Crystal record: DyFe2SiC (Cmcm)

The starting structure is Materials Project mp-568668.

Method
VASP relaxed the atoms and the lattice in PBE, with PBE PAW potentials (C, Si, Fe_pv, Dy_3), a 520 eV cutoff, Gaussian smearing of 0.1 eV and 7×4×3 k-points along the computed cell's own vectors. The spins are collinear and spin–orbit coupling is left out, so no moment has an orbital part. An atom's moment is the part within a sphere round it, so the atoms' moments needn't add up to the cell's. In a test, such moments on V to Ni lay typically 0.2 to 0.4 μB from measured ordered moments. In a test, a search of spin orders like the one below ended with antiparallel spins for three in four known antiferromagnets, and with parallel ones for seven in eight ferromagnets.

Computing times, on virtual CPUs of a shared Intel Xeon server
Method | k-points | Work | Runs | Total CPU time
PBE (VASP) | 7×4×3 | 1 cell of 20 atoms, relaxed | 11 | 4.8 h
A total includes any relaxation, mostly from another method's geometry, and further runs for band edges, spin states, other properties or references, whose cells and meshes can differ.

The 4f electrons of Dy are frozen in the core, as in Dy³⁺, so no computed moment includes theirs. By Hund's rules the free ion has 10 μB, from spin and orbit together, and a crystal's field can lower that. The PBE formation energy is against the pure elements, each relaxed by the same method, and has no fitted corrections. In a test on known compounds, such values lay typically 0.05 eV per atom from measured enthalpies, and over 0.18 in one case of ten. It doesn't show whether the crystal is stable against other compounds.

Structure
The crystal is orthorhombic (Cmcm). Its 20-atom cell in fractional coordinates:
a, b, c = 3.747, 6.759, 10.398 Å; α, β, γ = 90°, 90°, 90°
C 0.5 0 0
C 0.5 0.5 0
C 0 0 0.5
C 0 0.5 0.5
Si 0.5 0.25 0.2704
Si 0.5 0.75 0.7296
Si 0 0.25 0.7704
Si 0 0.75 0.2296
Fe 0.5 0.0616 0.834
Fe 0.5 0.5616 0.166
Fe 0.5 0.4384 0.834
Fe 0.5 0.9384 0.166
Fe 0 0.0616 0.334
Fe 0 0.5616 0.666
Fe 0 0.4384 0.334
Fe 0 0.9384 0.666
Dy 0.5 0.25 0.55
Dy 0.5 0.75 0.45
Dy 0 0.25 0.05
Dy 0 0.75 0.95

Spin moments in μB, without the 4f electrons of Dy, in the same order of atoms:
PBE: 0.00 0.00 0.00 0.00 0.03 −0.03 −0.03 0.03 0.68 −0.68 0.68 −0.68 −0.68 0.68 −0.68 0.68 −0.03 0.03 0.03 −0.03

Results
Net spin moment of the 20-atom cell, without the 4f electrons of Dy: PBE gives 0.00 μB
Formation energy: PBE gives −0.537 eV/atom
Volume: PBE gives 13.17 Å³ per atom

In PBE the state given has antiparallel spins that cancel, and no gap or one of under 0.1 eV. Its spins started with sizes of 3 μB on Fe. The cell was doubled to hold this order. The crystal was first relaxed from a start with parallel spins, and two other patterns of signs were then tried at that geometry. The lower lay 2 meV per atom of Fe below the first state, so it was relaxed in its turn and is the one given. The first had no atom with a moment of 0.1 μB or more, with a net moment of 0.02 μB for this cell. So small a difference leaves the true order open. The relaxation kept the symmetry of the atoms and their starting spins. Any distortions of under 0.02 Å were then averaged out.